Relaxed structures: HfSbS4

Sheets with different numbers of (100) layers were taken from layered HfSbS4, stacked as in the bulk. Indices refer to the conventional cell of the ordered crystal (C2/m). Each sheet stands free in vacuum, and its atoms and in-plane lattice relaxed.

HfSbS4 (C2/m), relaxed in rVV10:
{"group": "C2/m", "cell": {"a": 13.335, "b": 3.715, "c": 6.585, "beta": 119.15}, "sites": [["Hf", "2a", 0, 0, 0], ["S", "4i", 0.1242, 0.5, 0.9618], ["S", "4i", 0.129, 0, 0.4466], ["Sb", "2d", 0, 0.5, 0.5]]}

A sheet of HfSbS4 (C2/m), 1 layer, relaxed in r2SCAN+D3(BJ):
6
Lattice="6.4925 0 0 0 3.6507 0 0 0 16.0045" pbc="T T F"
S 2.093 0 6.536
S 5.426 1.825 6.574
Hf 0 0 8.002
Sb 3.246 1.825 8.002
S 1.067 1.825 9.431
S 4.4 0 9.469

A sheet of HfSbS4 (C2/m), 1 layer, relaxed in rVV10:
6
Lattice="6.5842 0 0 0 3.7063 0 0 0 16.0045" pbc="T T F"
S 2.104 0 6.506
S 5.523 1.853 6.551
Hf 0 0 8.002
Sb 3.292 1.853 8.002
S 4.48 0 9.499
S 1.061 1.853 9.453

A sheet of HfSbS4 (C2/m), 2 layers, relaxed in r2SCAN+D3(BJ):
12
Lattice="6.4927 0 0 0 3.6469 0 0 0 21.827" pbc="T T F"
S 2.044 0 6.488
S 5.379 1.823 6.526
Hf 6.444 0 7.959
Sb 3.198 1.823 7.952
S 4.352 0 9.424
S 1.019 1.823 9.381
S 2.183 0 12.446
S 5.344 1.823 12.403
Sb 0.004 0 13.875
Hf 3.251 1.823 13.868
S 4.317 0 15.301
S 1.159 1.823 15.339

A sheet of HfSbS4 (C2/m), 2 layers, relaxed in rVV10:
12
Lattice="6.5934 0 0 0 3.7053 0 0 0 21.827" pbc="T T F"
S 2.084 0 6.498
S 5.506 1.853 6.54
Hf 6.567 0 7.992
Sb 3.271 1.853 7.993
S 1.033 1.853 9.439
S 4.466 0 9.5
S 5.38 1.853 12.327
S 2.219 0 12.388
Sb 6.575 0 13.834
Hf 3.278 1.853 13.835
S 4.34 0 15.287
S 1.168 1.853 15.329
